Crystal record: Sr2PtPd3Ga4 (P-4m2)

The starting structure is a calculated one from the Alexandria database (agm004517596).

VASP relaxed the cell in r2SCAN, with PBE PAW potentials (Ga_d, Sr_sv, Pd, Pt), a 450 eV cutoff, Gaussian smearing of 0.1 eV. A copy was also relaxed with the machine-learned potential PET-OMat-S.

Computing times, on virtual CPUs of a shared Intel Xeon server
Method | k-points | One run
r2SCAN (VASP) | 7×7×3 | not given
r2SCAN (GPAW) | 7×7×3 | 11 min on 6 CPUs
mBEEF (VASP) | 7×7×3 | not given
SCAN (VASP) | 7×7×3 | not given
PET-OMat-S | n/a | under 1 s on 1 CPU
One run is the wall time to compute the 10-atom cell from scratch, at fixed geometry with those k-points, plus any analysis of its bands, orbitals and charges, which differs between methods.

The density of states is a broadened average over interpolated bands, and can be 20% or more from the value at the Fermi level itself.

The crystal is tetragonal (P-4m2). Its primitive cell in fractional coordinates:
a, b, c = 4.42, 4.42, 10.196 Å; α, β, γ = 90°, 90°, 90°
Ga 0.5 0.5 0.5
Ga 0 0 0.5
Ga 0 0.5 0.879
Ga 0.5 0 0.121
Sr 0 0.5 0.2466
Sr 0.5 0 0.7534
Pd 0 0 0
Pd 0 0.5 0.6288
Pd 0.5 0 0.3712
Pt 0.5 0.5 0

Formation energy (eV/atom): r2SCAN gives −0.798, PET-OMat-S gives −0.749
Volume per atom (Å³): r2SCAN gives 19.92, PET-OMat-S gives 20.57
Bulk modulus (GPa): PET-OMat-S gives 76
Density of states at E_F (states/eV per atom): r2SCAN gives 0.55

It has no band gap in r2SCAN.

At 0 K, PET-OMat-S finds no imaginary vibration in a supercell of 40 atoms.